Relaxed structures: Ni3Cu3Ga2

In Ni3Cu3Ga2, every Cu atom was replaced by Zn, Ag or Au. Each began in the structure of Ni3Cu3Ga2, and the atoms and the lattice relaxed within its symmetry.

Ni3Cu3Ga2 (Pmmm), relaxed in SOGGA11 (VASP):
{"group": "Pmmm", "cell": {"a": 3.735, "b": 3.809, "c": 7.201}, "sites": [["Cu", "1h", 0.5, 0.5, 0.5], ["Cu", "2r", 0, 0.5, 0.2486], ["Ga", "2s", 0.5, 0, 0.2428], ["Ni", "1a", 0, 0, 0], ["Ni", "1c", 0, 0, 0.5], ["Ni", "1f", 0.5, 0.5, 0]]}

Ni3Cu3Ga2 (Pmmm), relaxed in r2SCAN+rVV10 (our DFT code):
{"group": "Pmmm", "cell": {"a": 3.601, "b": 3.667, "c": 6.889}, "sites": [["Cu", "1h", 0.5, 0.5, 0.5], ["Cu", "2r", 0, 0.5, 0.2482], ["Ga", "2s", 0.5, 0, 0.2434], ["Ni", "1a", 0, 0, 0], ["Ni", "1c", 0, 0, 0.5], ["Ni", "1f", 0.5, 0.5, 0]]}

Ni3Zn3Ga2 (Pmmm), relaxed in SOGGA11 (VASP):
{"group": "Pmmm", "cell": {"a": 3.924, "b": 3.961, "c": 7.115}, "sites": [["Ga", "2s", 0.5, 0, 0.233], ["Ni", "1a", 0, 0, 0], ["Ni", "1c", 0, 0, 0.5], ["Ni", "1f", 0.5, 0.5, 0], ["Zn", "1h", 0.5, 0.5, 0.5], ["Zn", "2r", 0, 0.5, 0.2384]]}

Ni3Zn3Ga2 (Pmmm), relaxed in r2SCAN+rVV10 (our DFT code):
{"group": "Pmmm", "cell": {"a": 3.78, "b": 3.837, "c": 6.742}, "sites": [["Ga", "2s", 0.5, 0, 0.2336], ["Ni", "1a", 0, 0, 0], ["Ni", "1c", 0, 0, 0.5], ["Ni", "1f", 0.5, 0.5, 0], ["Zn", "1h", 0.5, 0.5, 0.5], ["Zn", "2r", 0, 0.5, 0.2388]]}

Ni3Zn3Ga2 (Pmmm), relaxed in HSE06 (our DFT code):
{"group": "Pmmm", "cell": {"a": 3.9, "b": 3.922, "c": 6.602}, "sites": [["Ga", "2s", 0.5, 0, 0.2301], ["Ni", "1a", 0, 0, 0], ["Ni", "1c", 0, 0, 0.5], ["Ni", "1f", 0.5, 0.5, 0], ["Zn", "1h", 0.5, 0.5, 0.5], ["Zn", "2r", 0, 0.5, 0.2364]]}

Ni3Ag3Ga2 (Pmmm), unstable to distortion according to a learned potential, relaxed in r2SCAN (our DFT code):
{"group": "Pmmm", "cell": {"a": 3.871, "b": 3.877, "c": 7.354}, "sites": [["Ag", "1h", 0.5, 0.5, 0.5], ["Ag", "2r", 0, 0.5, 0.2404], ["Ga", "2s", 0.5, 0, 0.2238], ["Ni", "1a", 0, 0, 0], ["Ni", "1c", 0, 0, 0.5], ["Ni", "1f", 0.5, 0.5, 0]]}

Ni3Ag3Ga2 (Pmmm), unstable to distortion according to a learned potential, relaxed in PBEsol (our DFT code):
{"group": "Pmmm", "cell": {"a": 3.841, "b": 3.844, "c": 7.339}, "sites": [["Ag", "1h", 0.5, 0.5, 0.5], ["Ag", "2s", 0.5, 0, 0.2407], ["Ga", "2r", 0, 0.5, 0.2261], ["Ni", "1a", 0, 0, 0], ["Ni", "1c", 0, 0, 0.5], ["Ni", "1f", 0.5, 0.5, 0]]}

Ni3Ag3Ga2 (Pmmm), unstable to distortion according to a learned potential, relaxed in SOGGA11 (VASP):
{"group": "Pmmm", "cell": {"a": 3.961, "b": 3.982, "c": 7.59}, "sites": [["Ag", "1h", 0.5, 0.5, 0.5], ["Ag", "2r", 0, 0.5, 0.2417], ["Ga", "2s", 0.5, 0, 0.2266], ["Ni", "1a", 0, 0, 0], ["Ni", "1c", 0, 0, 0.5], ["Ni", "1f", 0.5, 0.5, 0]]}

Ni3Ag3Ga2 (Pmmm), unstable to distortion according to a learned potential, relaxed in r2SCAN+rVV10 (our DFT code):
{"group": "Pmmm", "cell": {"a": 3.855, "b": 3.861, "c": 7.319}, "sites": [["Ag", "1h", 0.5, 0.5, 0.5], ["Ag", "2r", 0, 0.5, 0.2404], ["Ga", "2s", 0.5, 0, 0.2246], ["Ni", "1a", 0, 0, 0], ["Ni", "1c", 0, 0, 0.5], ["Ni", "1f", 0.5, 0.5, 0]]}

Ni3Ag3Ga2 (Pmmm), unstable to distortion according to a learned potential, relaxed in HSE06 (our DFT code):
{"group": "Pmmm", "cell": {"a": 3.887, "b": 3.908, "c": 7.35}, "sites": [["Ag", "1h", 0.5, 0.5, 0.5], ["Ag", "2r", 0, 0.5, 0.2405], ["Ga", "2s", 0.5, 0, 0.2219], ["Ni", "1a", 0, 0, 0], ["Ni", "1c", 0, 0, 0.5], ["Ni", "1f", 0.5, 0.5, 0]]}

Ni3Au3Ga2 (Pmmm), unstable to distortion according to a learned potential, relaxed in PBEsol (our DFT code):
{"group": "Pmmm", "cell": {"a": 3.785, "b": 3.866, "c": 7.503}, "sites": [["Au", "1h", 0.5, 0.5, 0.5], ["Au", "2s", 0.5, 0, 0.2387], ["Ga", "2r", 0, 0.5, 0.2247], ["Ni", "1a", 0, 0, 0], ["Ni", "1c", 0, 0, 0.5], ["Ni", "1f", 0.5, 0.5, 0]]}

Ni3Au3Ga2 (Pmmm), unstable to distortion according to a learned potential, relaxed in SOGGA11 (VASP):
{"group": "Pmmm", "cell": {"a": 3.879, "b": 3.927, "c": 7.673}, "sites": [["Au", "1h", 0.5, 0.5, 0.5], ["Au", "2s", 0.5, 0, 0.2406], ["Ga", "2r", 0, 0.5, 0.2314], ["Ni", "1a", 0, 0, 0], ["Ni", "1c", 0, 0, 0.5], ["Ni", "1f", 0.5, 0.5, 0]]}

Ni3Au3Ga2 (Pmmm), unstable to distortion according to a learned potential, relaxed in r2SCAN+rVV10 (our DFT code):
{"group": "Pmmm", "cell": {"a": 3.775, "b": 3.872, "c": 7.529}, "sites": [["Au", "1h", 0.5, 0.5, 0.5], ["Au", "2s", 0.5, 0, 0.2385], ["Ga", "2r", 0, 0.5, 0.2238], ["Ni", "1a", 0, 0, 0], ["Ni", "1c", 0, 0, 0.5], ["Ni", "1f", 0.5, 0.5, 0]]}

Ni3Au3Ga2 (Pmmm), unstable to distortion according to a learned potential, relaxed in HSE06 (our DFT code):
{"group": "Pmmm", "cell": {"a": 3.816, "b": 3.895, "c": 7.526}, "sites": [["Au", "1h", 0.5, 0.5, 0.5], ["Au", "2s", 0.5, 0, 0.2388], ["Ga", "2r", 0, 0.5, 0.2221], ["Ni", "1a", 0, 0, 0], ["Ni", "1c", 0, 0, 0.5], ["Ni", "1f", 0.5, 0.5, 0]]}

Ni3Ag3Ga2 (Pmmm), held on the lattice of Ni3Cu3Ga2, relaxed in r2SCAN (our DFT code):
{"group": "Pmmm", "cell": {"a": 3.615, "b": 3.683, "c": 6.912}, "sites": [["Ag", "1h", 0.5, 0.5, 0.5], ["Ag", "2r", 0, 0.5, 0.24], ["Ga", "2s", 0.5, 0, 0.231], ["Ni", "1a", 0, 0, 0], ["Ni", "1c", 0, 0, 0.5], ["Ni", "1f", 0.5, 0.5, 0]]}

Ni3Ag3Ga2 (Pmmm), held on the lattice of Ni3Cu3Ga2, relaxed in PBEsol (our DFT code):
{"group": "Pmmm", "cell": {"a": 3.6, "b": 3.662, "c": 6.923}, "sites": [["Ag", "1h", 0.5, 0.5, 0.5], ["Ag", "2r", 0, 0.5, 0.2403], ["Ga", "2s", 0.5, 0, 0.2319], ["Ni", "1a", 0, 0, 0], ["Ni", "1c", 0, 0, 0.5], ["Ni", "1f", 0.5, 0.5, 0]]}

Ni3Ag3Ga2 (Pmmm), held on the lattice of Ni3Cu3Ga2, relaxed in SOGGA11 (VASP):
{"group": "Pmmm", "cell": {"a": 3.735, "b": 3.809, "c": 7.201}, "sites": [["Ag", "1h", 0.5, 0.5, 0.5], ["Ag", "2r", 0, 0.5, 0.2411], ["Ga", "2s", 0.5, 0, 0.2334], ["Ni", "1a", 0, 0, 0], ["Ni", "1c", 0, 0, 0.5], ["Ni", "1f", 0.5, 0.5, 0]]}

Ni3Ag3Ga2 (Pmmm), held on the lattice of Ni3Cu3Ga2, relaxed in r2SCAN+rVV10 (our DFT code):
{"group": "Pmmm", "cell": {"a": 3.601, "b": 3.667, "c": 6.889}, "sites": [["Ag", "1h", 0.5, 0.5, 0.5], ["Ag", "2r", 0, 0.5, 0.24], ["Ga", "2s", 0.5, 0, 0.2312], ["Ni", "1a", 0, 0, 0], ["Ni", "1c", 0, 0, 0.5], ["Ni", "1f", 0.5, 0.5, 0]]}

Ni3Ag3Ga2 (Pmmm), held on the lattice of Ni3Cu3Ga2, relaxed in HSE06 (our DFT code):
{"group": "Pmmm", "cell": {"a": 3.644, "b": 3.74, "c": 6.885}, "sites": [["Ag", "1h", 0.5, 0.5, 0.5], ["Ag", "2r", 0, 0.5, 0.2398], ["Ga", "2s", 0.5, 0, 0.2298], ["Ni", "1a", 0, 0, 0], ["Ni", "1c", 0, 0, 0.5], ["Ni", "1f", 0.5, 0.5, 0]]}
